Relaxed structures: Zr2PtGa2

In Zr2PtGa2, one Zr atom in 12 was replaced by V or Nb. All runs used one cell of 30 atoms, in which the atoms and the lattice relaxed.

Zr2PtGa2 (P4/mbm), relaxed in PBEsol:
{"group": "P4/mbm", "cell": {"a": 6.487, "c": 4.146}, "sites": [["Ga", "4h", 0.1348, 0.3652, 0.5], ["Pt", "2b", 0, 0, 0.5], ["Zr", "4g", 0.172, 0.672, 0]]}

Zr2PtGa2 (P4/mbm), relaxed in HSE06:
{"group": "P4/mbm", "cell": {"a": 6.503, "c": 4.21}, "sites": [["Ga", "4h", 0.1361, 0.3639, 0.5], ["Pt", "2b", 0, 0, 0.5], ["Zr", "4g", 0.172, 0.672, 0]]}

V substituting for Zr in Zr2PtGa2 (P4/mbm), 1 in 12, spin-polarized, relaxed in PBEsol:
{"group": "Amm2", "cell": {"a": 12.355, "b": 9.207, "c": 9.092}, "sites": [["Ga", "2b", 0.5, 0, 0.1403], ["Ga", "2b", 0.5, 0, 0.8708], ["Ga", "4c", 0.1603, 0, 0.8514], ["Ga", "4c", 0.1625, 0, 0.1276], ["Ga", "4e", 0.5, 0.1348, 0.4924], ["Ga", "8f", 0.1641, 0.1327, 0.5136], ["Pt", "4e", 0.5, 0.2464, 0.7458], ["Pt", "8f", 0.1649, 0.2432, 0.2567], ["V", "2a", 0, 0, 0.6615], ["Zr", "2a", 0, 0, 0.3343], ["Zr", "4c", 0.3259, 0, 0.3277], ["Zr", "4c", 0.3386, 0, 0.6716], ["Zr", "4d", 0, 0.1732, 0.994], ["Zr", "8f", 0.3309, 0.172, 0.9977]]}

V substituting for Zr in Zr2PtGa2 (P4/mbm), 1 in 12, spin-polarized, relaxed in HSE06:
{"group": "Amm2", "cell": {"a": 12.566, "b": 9.224, "c": 9.131}, "sites": [["Ga", "2b", 0.5, 0, 0.1416], ["Ga", "2b", 0.5, 0, 0.8698], ["Ga", "4c", 0.1615, 0, 0.8522], ["Ga", "4c", 0.1627, 0, 0.1297], ["Ga", "4e", 0.5, 0.1361, 0.4931], ["Ga", "8f", 0.1652, 0.1344, 0.511], ["Pt", "4e", 0.5, 0.2464, 0.7464], ["Pt", "8f", 0.1674, 0.2446, 0.2556], ["V", "2a", 0, 0, 0.6584], ["Zr", "2a", 0, 0, 0.3338], ["Zr", "4c", 0.3268, 0, 0.3279], ["Zr", "4c", 0.3388, 0, 0.672], ["Zr", "4d", 0, 0.1735, 0.9964], ["Zr", "8f", 0.3315, 0.1718, 0.9987]]}

Nb substituting for Zr in Zr2PtGa2 (P4/mbm), 1 in 12, relaxed in PBEsol:
{"group": "Amm2", "cell": {"a": 12.397, "b": 9.186, "c": 9.123}, "sites": [["Ga", "2b", 0.5, 0, 0.1362], ["Ga", "2b", 0.5, 0, 0.8666], ["Ga", "4c", 0.1642, 0, 0.8591], ["Ga", "4c", 0.1644, 0, 0.1313], ["Ga", "4e", 0.5, 0.1346, 0.4964], ["Ga", "8f", 0.1658, 0.1339, 0.5075], ["Nb", "2a", 0, 0, 0.6681], ["Pt", "4e", 0.5, 0.2488, 0.7478], ["Pt", "8f", 0.1632, 0.2461, 0.2539], ["Zr", "2a", 0, 0, 0.3321], ["Zr", "4c", 0.33, 0, 0.3274], ["Zr", "4c", 0.3353, 0, 0.671], ["Zr", "4d", 0, 0.1726, 0.996], ["Zr", "8f", 0.3323, 0.1718, 0.9984]]}

Nb substituting for Zr in Zr2PtGa2 (P4/mbm), 1 in 12, relaxed in HSE06:
{"group": "Amm2", "cell": {"a": 12.587, "b": 9.206, "c": 9.143}, "sites": [["Ga", "2b", 0.5, 0, 0.1376], ["Ga", "2b", 0.5, 0, 0.8653], ["Ga", "4c", 0.1642, 0, 0.132], ["Ga", "4c", 0.1646, 0, 0.8572], ["Ga", "4e", 0.5, 0.1357, 0.496], ["Ga", "8f", 0.1659, 0.1352, 0.5089], ["Nb", "2a", 0, 0, 0.6679], ["Pt", "4e", 0.5, 0.2487, 0.7474], ["Pt", "8f", 0.1627, 0.2455, 0.2549], ["Zr", "2a", 0, 0, 0.3327], ["Zr", "4c", 0.3297, 0, 0.3275], ["Zr", "4c", 0.3357, 0, 0.6705], ["Zr", "4d", 0, 0.1724, 0.9941], ["Zr", "8f", 0.3325, 0.1715, 0.9979]]}
